MnCo4B2Si (I4/mcm)

The starting structure is that of MnFe4B2Si (I4/mcm), with Fe replaced by Co.

VASP relaxed the atoms and the lattice in PBE, with PBE PAW potentials (B, Si, Mn_pv, Co), a 520 eV cutoff, Gaussian smearing of 0.1 eV and 7×7×7 k-points along the computed cell's own vectors. The spins are collinear and spin–orbit coupling is left out, so no moment has an orbital part. An atom's moment is the part within a sphere round it, so the atoms' moments needn't add up to the cell's. In a test, such moments on V to Ni lay typically 0.2 to 0.4 μB from measured ordered moments.

Computing times, on virtual CPUs of a shared server
Method | k-points | Work | Runs | Total CPU time
PBE (VASP) | 7×7×7 | 1 cell of 16 atoms, relaxed | 5 | 3 h
A total includes any relaxation, mostly from another method's geometry, and further runs for band edges, spin states, other properties or references, whose cells and meshes can differ.

The PBE formation energy is against the pure elements, each relaxed by the same method, and has no fitted corrections. In a test on known compounds, such values lay typically 0.05 eV per atom from measured enthalpies, and over 0.18 in one case of ten. It doesn't show whether the crystal is stable against other compounds.

Net spin moment of the 16-atom cell: PBE gives 8.90 μB
Formation energy: PBE gives −0.353 eV/atom
Volume: PBE gives 9.71 Å³ per atom

In PBE the state given has parallel spins, and no gap or one of under 0.1 eV. Its spins started with sizes of 4 μB on Mn and 2.5 μB on Co. The crystal was first relaxed from a start with parallel spins, and two other patterns of signs were then tried at that geometry. Both ended with much the same moments as the first. An order that wasn't tried may lie lower. The relaxation kept the symmetry of the atoms and their starting spins. Any distortions of under 0.02 Å were then averaged out.

The crystal is tetragonal, I4/mcm (No. 140), with a = 5.570 Å, c = 10.011 Å. These and the sites are of the conventional cell, and the computed one has 16 atoms.

Element | Site | Position | Spin moment in PBE (μB)
B | 8h | 0.1157, 0.3843, 0 | −0.06
Si | 4a | 0, 0, 1/4 | −0.03
Mn | 4c | 0, 0, 0 | 2.51
Co | 16l | 0.3232, 0.1768, 0.1312 | 0.52